Relaxed structures: Mg2VO4

In Mg2VO4, one Mg atom in 16 was replaced by Cr or Pd. All runs used one cell of 56 atoms, in which the atoms and the lattice relaxed.

Mg2VO4 (Fd-3m), spin-polarized, relaxed in r2SCAN+rVV10:
{"group": "Fd-3m", "origin": 2, "cell": {"a": 8.308}, "sites": [["Mg", "16c", 0, 0, 0], ["O", "32e", 0.0009, 0.0009, 0.2491], ["V", "8b", 0.125, 0.125, 0.625]]}

Cr substituting for Mg in Mg2VO4 (Fd-3m), 1 in 16, spin-polarized, relaxed in r2SCAN:
{"group": "R-3m", "cell": {"a": 11.78, "c": 14.415}, "sites": [["Cr", "3a", 0, 0, 0], ["Mg", "9e", 0, 0.5, 0], ["Mg", "18g", 0, 0.2487, 0.5], ["Mg", "18h", 0.0837, 0.1674, 0.1666], ["O", "6c", 0, 0, 0.2489], ["O", "18h", 0.0009, 0.5004, 0.2475], ["O", "18h", 0.0801, 0.1602, 0.9187], ["O", "18h", 0.0835, 0.1671, 0.4162], ["O", "36i", 0.0015, 0.2521, 0.2499], ["V", "6c", 0, 0, 0.3745], ["V", "18h", 0.0014, 0.5007, 0.3748]]}

Cr substituting for Mg in Mg2VO4 (Fd-3m), 1 in 16, spin-polarized, relaxed in PBEsol:
{"group": "R-3m", "cell": {"a": 11.776, "c": 14.405}, "sites": [["Cr", "3a", 0, 0, 0], ["Mg", "9e", 0, 0.5, 0], ["Mg", "18g", 0, 0.2495, 0.5], ["Mg", "18h", 0.0835, 0.167, 0.1663], ["O", "6c", 0, 0, 0.2487], ["O", "18h", 0, 0.5, 0.7519], ["O", "18h", 0.0806, 0.1612, 0.9199], ["O", "18h", 0.0834, 0.1668, 0.4163], ["O", "36i", 0.0007, 0.2507, 0.2496], ["V", "6c", 0, 0, 0.3744], ["V", "18h", 0.0008, 0.5004, 0.3746]]}

Cr substituting for Mg in Mg2VO4 (Fd-3m), 1 in 16, spin-polarized, relaxed in r2SCAN+rVV10:
{"group": "R-3m", "cell": {"a": 11.755, "c": 14.376}, "sites": [["Cr", "3a", 0, 0, 0], ["Mg", "9e", 0, 0.5, 0], ["Mg", "18g", 0, 0.2488, 0.5], ["Mg", "18h", 0.0837, 0.1674, 0.1666], ["O", "6c", 0, 0, 0.2489], ["O", "18h", 0.0009, 0.5005, 0.2475], ["O", "18h", 0.08, 0.1601, 0.9186], ["O", "18h", 0.0835, 0.167, 0.4162], ["O", "36i", 0.0018, 0.2523, 0.2498], ["V", "6c", 0, 0, 0.3745], ["V", "18h", 0.0015, 0.5007, 0.3749]]}

Pd substituting for Mg in Mg2VO4 (Fd-3m), 1 in 16, spin-polarized, relaxed in r2SCAN:
{"group": "R-3m", "cell": {"a": 11.876, "c": 14.315}, "sites": [["Mg", "9e", 0, 0.5, 0], ["Mg", "18g", 0, 0.2472, 0.5], ["Mg", "18h", 0.0834, 0.1669, 0.1635], ["O", "6c", 0, 0, 0.2437], ["O", "18h", 0.0011, 0.5005, 0.25], ["O", "18h", 0.0843, 0.1686, 0.4162], ["O", "18h", 0.0913, 0.1827, 0.9118], ["O", "36i", 0.0033, 0.2519, 0.25], ["Pd", "3a", 0, 0, 0], ["V", "6c", 0, 0, 0.3735], ["V", "18h", 0.0093, 0.5046, 0.3772]]}

Pd substituting for Mg in Mg2VO4 (Fd-3m), 1 in 16, spin-polarized, relaxed in PBEsol:
{"group": "R-3m", "cell": {"a": 11.895, "c": 14.265}, "sites": [["Mg", "9e", 0, 0.5, 0], ["Mg", "18g", 0, 0.2479, 0.5], ["Mg", "18h", 0.0831, 0.1663, 0.1615], ["O", "6c", 0, 0, 0.2434], ["O", "18h", 0.0011, 0.5005, 0.2505], ["O", "18h", 0.0837, 0.1675, 0.4159], ["O", "18h", 0.0931, 0.1862, 0.9131], ["O", "36i", 0.0035, 0.2504, 0.2493], ["Pd", "3a", 0, 0, 0], ["V", "6c", 0, 0, 0.3731], ["V", "18h", 0.0109, 0.5054, 0.3773]]}

Pd substituting for Mg in Mg2VO4 (Fd-3m), 1 in 16, spin-polarized, relaxed in r2SCAN+rVV10:
{"group": "R-3m", "cell": {"a": 11.846, "c": 14.283}, "sites": [["Mg", "9d", 0, 0.5, 0.5], ["Mg", "18f", 0, 0.2471, 0], ["Mg", "18h", 0.0834, 0.1668, 0.6636], ["O", "6c", 0, 0, 0.2564], ["O", "18h", 0.0009, 0.5004, 0.7499], ["O", "18h", 0.0845, 0.169, 0.9162], ["O", "18h", 0.0912, 0.1824, 0.4118], ["O", "36i", 0.0034, 0.252, 0.7499], ["Pd", "3b", 0, 0, 0.5], ["V", "6c", 0, 0, 0.1265], ["V", "18h", 0.0092, 0.5046, 0.8771]]}
